Relaxed structures: Ti3CuAl2

In Ti3CuAl2, every Ti atom was replaced by Mo, Ta or W. Each began in the structure of Ti3CuAl2, and the atoms and the lattice relaxed within its symmetry.

Ti3CuAl2 (P2/m), relaxed in r2SCAN:
{"group": "P2/m", "cell": {"a": 4.794, "b": 2.855, "c": 6.737, "beta": 91.29}, "sites": [["Al", "2m", 0.1749, 0, 0.1725], ["Cu", "1g", 0.5, 0, 0.5], ["Ti", "1f", 0, 0.5, 0.5], ["Ti", "2n", 0.3271, 0.5, 0.8316]]}

Ti3CuAl2 (P2/m), relaxed in PBEsol:
{"group": "P2/m", "cell": {"a": 4.779, "b": 2.826, "c": 6.695, "beta": 91.67}, "sites": [["Al", "2m", 0.1759, 0, 0.1731], ["Cu", "1g", 0.5, 0, 0.5], ["Ti", "1f", 0, 0.5, 0.5], ["Ti", "2n", 0.3267, 0.5, 0.8311]]}

Mo3CuAl2 (P2/m), unstable to distortion according to a learned potential, relaxed in PBEsol:
{"group": "P2/m", "cell": {"a": 4.908, "b": 2.657, "c": 6.678, "beta": 96.15}, "sites": [["Al", "2m", 0.176, 0, 0.176], ["Cu", "1g", 0.5, 0, 0.5], ["Mo", "1f", 0, 0.5, 0.5], ["Mo", "2n", 0.3275, 0.5, 0.8345]]}

Ta3CuAl2 (P2/m), relaxed in PBEsol:
{"group": "P2/m", "cell": {"a": 4.889, "b": 2.817, "c": 6.86, "beta": 90.92}, "sites": [["Al", "2m", 0.1728, 0, 0.1727], ["Cu", "1g", 0.5, 0, 0.5], ["Ta", "1f", 0, 0.5, 0.5], ["Ta", "2n", 0.3295, 0.5, 0.833]]}

W3CuAl2 (P2/m), unstable to distortion according to a learned potential, relaxed in PBEsol:
{"group": "P2/m", "cell": {"a": 4.927, "b": 2.669, "c": 6.711, "beta": 95.72}, "sites": [["Al", "2m", 0.1739, 0, 0.1751], ["Cu", "1g", 0.5, 0, 0.5], ["W", "1f", 0, 0.5, 0.5], ["W", "2n", 0.3299, 0.5, 0.8339]]}

W3CuAl2 (P2/m), held on the lattice of Ti3CuAl2, relaxed in r2SCAN:
{"group": "P2/m", "cell": {"a": 4.794, "b": 2.855, "c": 6.738, "beta": 91.3}, "sites": [["Al", "2m", 0.1727, 0, 0.1742], ["Cu", "1g", 0.5, 0, 0.5], ["W", "1f", 0, 0.5, 0.5], ["W", "2n", 0.3294, 0.5, 0.8325]]}

W3CuAl2 (P2/m), held on the lattice of Ti3CuAl2, relaxed in PBEsol:
{"group": "P2/m", "cell": {"a": 4.779, "b": 2.826, "c": 6.695, "beta": 91.67}, "sites": [["Al", "2m", 0.1726, 0, 0.1739], ["Cu", "1g", 0.5, 0, 0.5], ["W", "1f", 0, 0.5, 0.5], ["W", "2n", 0.3297, 0.5, 0.8322]]}
